Relaxed structures: ScMnCo2C

In ScMnCo2C, a fraction x of the Co atoms was replaced by Fe. Every composition used one cell of 10 atoms with 4 of these sites, and the atoms and the lattice relaxed.

ScMnCo2C (P4/mmm), spin-polarized, relaxed in PBEsol (VASP):
{"group": "P4/mmm", "cell": {"a": 3.782, "c": 3.812}, "sites": [["C", "1d", 0.5, 0.5, 0.5], ["Co", "2e", 0, 0.5, 0.5], ["Mn", "1c", 0.5, 0.5, 0], ["Sc", "1a", 0, 0, 0]]}

ScMnCo2C (P4/mmm), spin-polarized, relaxed in r2SCAN (our DFT code) (doubtful):
{"group": "P4/mmm", "cell": {"a": 3.876, "c": 3.84}, "sites": [["C", "1d", 0.5, 0.5, 0.5], ["Co", "2e", 0, 0.5, 0.5], ["Mn", "1c", 0.5, 0.5, 0], ["Sc", "1a", 0, 0, 0]]}

Sc2Mn2FeCo3C2 (Fmmm), spin-polarized, relaxed in r2SCAN (our DFT code) (doubtful):
{"group": "Fmmm", "cell": {"a": 7.61, "b": 7.762, "c": 7.8}, "sites": [["C", "8h", 0, 0.2493, 0], ["Co", "4a", 0, 0, 0], ["Co", "8c", 0, 0.25, 0.25], ["Fe", "4b", 0, 0, 0.5], ["Mn", "8e", 0.25, 0.25, 0], ["Sc", "8d", 0.25, 0, 0.25]]}

ScMnFeCoC (Pmmm), spin-polarized, relaxed in PBEsol (VASP):
{"group": "Pmmm", "cell": {"a": 3.803, "b": 3.805, "c": 3.809}, "sites": [["C", "1h", 0.5, 0.5, 0.5], ["Co", "1f", 0.5, 0.5, 0], ["Fe", "1d", 0.5, 0, 0.5], ["Mn", "1g", 0, 0.5, 0.5], ["Sc", "1a", 0, 0, 0]]}

ScMnFeCoC (Pmmm), spin-polarized, relaxed in r2SCAN (our DFT code) (doubtful):
{"group": "Pmmm", "cell": {"a": 3.776, "b": 3.917, "c": 3.937}, "sites": [["C", "1h", 0.5, 0.5, 0.5], ["Co", "1d", 0.5, 0, 0.5], ["Fe", "1f", 0.5, 0.5, 0], ["Mn", "1g", 0, 0.5, 0.5], ["Sc", "1a", 0, 0, 0]]}

Sc2Mn2Fe3CoC2 (Fmmm), spin-polarized, relaxed in r2SCAN (our DFT code) (doubtful):
{"group": "Fmmm", "cell": {"a": 7.708, "b": 7.989, "c": 7.997}, "sites": [["C", "8g", 0.2449, 0, 0], ["Co", "4a", 0, 0, 0], ["Fe", "4b", 0, 0, 0.5], ["Fe", "8e", 0.25, 0.25, 0], ["Mn", "8d", 0.25, 0, 0.25], ["Sc", "8c", 0, 0.25, 0.25]]}

ScMnFe2C (P4/mmm), spin-polarized, relaxed in r2SCAN (our DFT code) (doubtful):
{"group": "P4/mmm", "cell": {"a": 3.985, "c": 4.012}, "sites": [["C", "1d", 0.5, 0.5, 0.5], ["Fe", "2e", 0, 0.5, 0.5], ["Mn", "1c", 0.5, 0.5, 0], ["Sc", "1a", 0, 0, 0]]}
